Relaxed structures: Sc2GaN3

The amount of Si in Sc2GaN3 was varied, by putting it in place of one N atom (site 1 of 2) in cells of 30 and 12 atoms. In each cell the atoms and the lattice relaxed.

Si substituting for N (site 1 of 2) in Sc2GaN3 (Immm), 6.67% Si, spin-polarized, relaxed in PBE (VASP):
30
Lattice="-4.8036 -2.2776 -4.7285 -4.8036 -2.2776 4.7285 -6.4747 4.7003 0" pbc="T T T"
Sc -4.792 -2.263 -3.163
N -8.022 0.019 -3.125
N -6.412 -2.263 -1.855
N -9.637 -2.225 -1.524
Sc -6.42 -0.101 -1.505
Sc -9.649 0.087 -1.526
Sc -3.28 0.074 -1.479
Sc -12.879 0.275 -1.505
N -9.661 2.399 -1.524
N -6.498 2.388 -1.547
N -1.608 0.015 -0.068
Ga -11.333 -2.263 0
Ga -8.438 -1.998 0.032
N -14.462 -0.11 -0.008
N -11.198 -0.01 0.027
N -8.101 0.184 0.027
N -4.837 0.284 -0.008
Ga -10.86 2.172 0.032
Ga -7.965 2.437 0
Ga -4.846 2.365 -0.03
Si -6.412 -2.263 1.074
N -9.716 -2.215 1.586
Sc -12.827 -0.152 1.617
Sc -3.228 0.014 1.566
Sc -6.471 0.326 1.617
N -9.582 2.389 1.586
N -6.472 2.433 1.604
Sc -9.649 0.087 1.672
N -7.997 0.063 3.181
Sc -11.214 2.378 3.249

Si substituting for N (site 1 of 2) in Sc2GaN3 (Immm), 16.7% Si, relaxed in PBE (VASP):
12
Lattice="-1.6282 -2.319 -4.8988 1.5808 2.8397 -5.1329 3.0308 -5.041 0.2628" pbc="T T T"
Sc -0.101 -0.108 -8.276
N 1.408 -4.545 -6.634
N 1.566 0.133 -6.595
Sc 1.439 -2.215 -6.369
Ga 3.008 -4.37 -5.229
N 3.012 -2.443 -4.828
N -0.112 -2.545 -4.696
Si 1.614 -5.183 -3.483
Sc 1.426 -1.963 -3.211
N 1.415 0.143 -2.796
Sc 3.052 -4.534 -0.943
Ga 1.543 -2.215 -0.262
